Nb5Sn3 (I4/mcm)

This crystal was built from Nb5Ge3 (I4/mcm) by replacing Ge by Sn.

How was it computed?
We optimised the atoms and lattice with plane-wave PBE in VASP, keeping the symmetry. For comparison we relaxed it with the machine-learned potential PET-OMAD-S.

Computing times, on virtual CPUs of a shared server
Method | k-points | One run
PBE (VASP) | 6×6×6 | 3.2 min on 12 CPUs
PET-OMAD-S | n/a | under 1 s on 1 CPU
One run is the wall time to compute the 16-atom cell from scratch, at fixed geometry with those k-points, plus any analysis of its bands, orbitals and charges, which differs between methods.

The density of states is a broadened average over interpolated bands, and can be 20% or more from the value at the Fermi level itself.

What does the calculation predict?
Property | PBE | PET-OMAD-S
Formation energy (eV/atom) | −0.061 | −0.129
Volume per atom (Å³) | 19.74 | 19.03
Bulk modulus (GPa) | n/a | 157
Density of states within 0.4 eV of E_F (states/eV per atom) | 0.56 | n/a

It has no band gap in PBE, and the states at the Fermi level are mainly Nb d.

What is known of its stability?
At 0 K, PET-OMAD-S finds no imaginary vibration at the zone centre.

Where are the atoms?
The crystal is tetragonal (I4/mcm). Its primitive cell in fractional coordinates:
a, b, c = 8.012, 8.012, 8.012 Å; α, β, γ = 127.27°, 127.27°, 77.82°
Sn 0.75 0.75 0
Sn 0.25 0.25 0
Sn 0.3567 0.8567 0.2134
Sn 0.6433 0.1433 0.7866
Sn 0.8567 0.6433 0.5
Sn 0.1433 0.3567 0.5
Nb 0 0 0
Nb 0.5 0.5 0
Nb 0.9915 0.4915 0.8088
Nb 0.6827 0.1827 0.1912
Nb 0.4915 0.6827 0.5
Nb 0.1827 0.9915 0.5
Nb 0.0085 0.5085 0.1912
Nb 0.3173 0.8173 0.8088
Nb 0.5085 0.3173 0.5
Nb 0.8173 0.0085 0.5